MgZrRhIn (F-43m)

MgZrRhIn was modelled from MgZrIrIn (F-43m) by replacing Ir by Rh.

Method
r2SCAN: meta-GGA DFT (our DFT code), gave the structure
HSE06: hybrid DFT (VASP), relaxed for itself
PBEsol: plane-wave DFT (Quantum ESPRESSO), relaxed for itself

Computing times, on virtual CPUs of a shared AMD EPYC server
Method | k-points | One run
r2SCAN (our DFT code) | 8×8×8 | 18 s on 1 CPU
r2SCAN (VASP) | 8×8×8 | not given
PBEsol (Quantum ESPRESSO) | 8×8×8 | not given
r2SCAN+rVV10 (our DFT code) | 8×8×8 | 13 s on 1 CPU
mTASK (VASP) | 8×8×8 | not given
HSEsol (our DFT code) | 4×4×4 | 29 s on 1 CPU
HSE06 (VASP) | 4×4×4 | not given
RPA@r2SCAN (VASP) | n/a | not given
PBEsol+DMFT (w2dynamics) | 16×16×16 | not given
One run is the wall time to compute the 4-atom cell from scratch, at fixed geometry with those k-points, plus any analysis of its bands, orbitals and charges, which differs between methods. Semilocal runs correct the energies, forces and stresses of HSEsol (our DFT code) and HSE06 (VASP) for a coarse k-mesh, and a single run's time leaves them out. The RPA's time for a cell covers about twenty starts of its program, on the primitive cell and several k-meshes, which count as one run. DMFT's k-points and times are for primitive cells, which can have fewer atoms, and one run covers its bands and all the iterations of its loop.

The HSE06 k-mesh is coarse, which can put its gap about 0.1 eV off.

Structure
data_MgZrRhIn
_symmetry_space_group_name_H-M 'F-43m'
_symmetry_Int_Tables_number 216
_cell_length_a 6.599
_cell_length_b 6.599
_cell_length_c 6.599
_cell_angle_alpha 90
_cell_angle_beta 90
_cell_angle_gamma 90
loop_
_atom_site_label
_atom_site_fract_x
_atom_site_fract_y
_atom_site_fract_z
Mg1 0 0 0
Zr1 0.25 0.25 0.25
In1 0.25 0.25 0.75
Rh1 0 0 0.5

Stability
At 0 K, PBEsol finds no imaginary vibration at the zone centre, though the machine-learned potential SevenNet-0 finds it unstable, with imaginary vibration in a supercell of 32 atoms (down to 37i cm⁻¹). The RPA's numerical error is about 5 meV per atom in a crystal with a clear gap and 15 in one without, or at times three times that, so it doesn't resolve smaller differences. In RPA@r2SCAN (VASP), at the r2SCAN geometry, this crystal's formation energy from the elements is −0.516 eV/atom.

Properties
Band gap (eV): r2SCAN gives 0.56, HSE06 gives 0.75, PBEsol gives 0.47
Formation energy (eV/atom): r2SCAN gives −0.549, HSE06 gives −0.623, PBEsol gives −0.496
Volume per atom (Å³): r2SCAN gives 17.96, HSE06 gives 17.80, PBEsol gives 17.58
Bulk modulus (GPa): r2SCAN gives 124, PBEsol gives 127
Harmonic-mean electron mass (m_e): r2SCAN gives 0.750, HSE06 gives 0.617, PBEsol gives 0.731
Harmonic-mean hole mass (m_e): r2SCAN gives 0.75, HSE06 gives 0.71, PBEsol gives 0.78

In r2SCAN the gap is indirect; the valence edge is mainly Zr d and Rh d. Dynamical mean-field theory (PBEsol+DMFT in w2dynamics; U = 4.5 eV and J = 0.67 eV on Rh d) describes the paramagnet at 600 K. Such results depend on U and J, and a gap is typically 0.6 eV off. The paramagnet is an insulator, whose states are 16% Rh d just below the gap and 32% just above. It has a gap of about 0.3 eV and no large unscreened d moment.